Crystal record: V2NiB2 (Pnnm)

The starting structure is that of Cr2IrB2 (Pnnm), with Ir replaced by Ni, and Cr replaced by V.

VASP relaxed the atoms and the lattice in PBE, with PBE PAW potentials (B, V_pv, Ni_pv), a 520 eV cutoff, Gaussian smearing of 0.1 eV and 4×3×9 k-points along the computed cell's own vectors. The spins are collinear and spin–orbit coupling is left out, so no moment has an orbital part. An atom's moment is the part within a sphere round it, so the atoms' moments needn't add up to the cell's.

Computing times, on virtual CPUs of a shared Intel Xeon server
Method | k-points | Work | Runs | Total CPU time
PBE (VASP) | 4×3×9 | 1 cell of 20 atoms, relaxed | 4 | 2.4 h
A total includes any relaxation, mostly from another method's geometry, and further runs for band edges, spin states, other properties or references, whose cells and meshes can differ.

The PBE formation energy is against the pure elements, each relaxed by the same method, and has no fitted corrections. In a test on known compounds, such values lay typically 0.05 eV per atom from measured enthalpies, and over 0.18 in one case of ten. It doesn't show whether the crystal is stable against other compounds.

Property | Method and value
Net spin moment of the 20-atom cell | PBE gives 0.00 μB
Formation energy | PBE gives −0.629 eV/atom
Volume | PBE gives 9.47 Å³ per atom

In PBE the state given has no atom with a moment of 0.1 μB or more, and no gap or one of under 0.1 eV. Its spins started with sizes of 2.5 μB on V and 1.5 μB on Ni. The crystal was first relaxed from a start with parallel spins, and two other patterns of signs were then tried at that geometry. Both ended with much the same moments as the first. An order that wasn't tried may lie lower. The relaxation kept the symmetry of the atoms and their starting spins. Any distortions of under 0.02 Å were then averaged out.

The crystal is orthorhombic, Pnnm (No. 58), with a = 6.857 Å, b = 8.896 Å, c = 3.105 Å. These and the sites are of the conventional cell, and the computed one has 20 atoms.

Element | Site | Position | Spin moment in PBE (μB)
B | 4g | 0.6203, 0.0374, 0 | 0.00
B | 4g | 0.6321, 0.2364, 0 | 0.00
V | 4g | 0.3256, 0.3736, 0 | 0.00
V | 4g | 0.0697, 0.6424, 0 | 0.00
Ni | 4g | 0.1305, 0.1071, 0 | 0.00